Relaxed structures: TmZn

In TmZn, every Zn atom was replaced by Mg, Cd or Hg. Each began in the structure of TmZn, and the atoms and the lattice relaxed within its symmetry.

TmZn (Pm-3m), spin-polarized, relaxed in r2SCAN (VASP):
{"group": "Pm-3m", "cell": {"a": 3.533}, "sites": [["Tm", "1a", 0, 0, 0], ["Zn", "1b", 0.5, 0.5, 0.5]]}

TmMg (Pm-3m), spin-polarized, relaxed in LDA (VASP):
{"group": "Pm-3m", "cell": {"a": 3.73}, "sites": [["Mg", "1b", 0.5, 0.5, 0.5], ["Tm", "1a", 0, 0, 0]]}

TmMg (Pm-3m), spin-polarized, relaxed in r2SCAN (VASP):
{"group": "Pm-3m", "cell": {"a": 3.827}, "sites": [["Mg", "1b", 0.5, 0.5, 0.5], ["Tm", "1a", 0, 0, 0]]}

TmCd (Pm-3m), spin-polarized, relaxed in LDA (VASP):
{"group": "Pm-3m", "cell": {"a": 3.638}, "sites": [["Cd", "1b", 0.5, 0.5, 0.5], ["Tm", "1a", 0, 0, 0]]}

TmHg (Pm-3m), spin-polarized, relaxed in LDA (VASP):
{"group": "Pm-3m", "cell": {"a": 3.614}, "sites": [["Hg", "1b", 0.5, 0.5, 0.5], ["Tm", "1a", 0, 0, 0]]}

TmCd (Pm-3m), held on the lattice of TmZn, spin-polarized, relaxed in LDA (VASP):
{"group": "Pm-3m", "cell": {"a": 3.443}, "sites": [["Cd", "1b", 0.5, 0.5, 0.5], ["Tm", "1a", 0, 0, 0]]}

TmCd (Pm-3m), held on the lattice of TmZn, spin-polarized, relaxed in r2SCAN (VASP):
{"group": "Pm-3m", "cell": {"a": 3.531}, "sites": [["Cd", "1b", 0.5, 0.5, 0.5], ["Tm", "1a", 0, 0, 0]]}
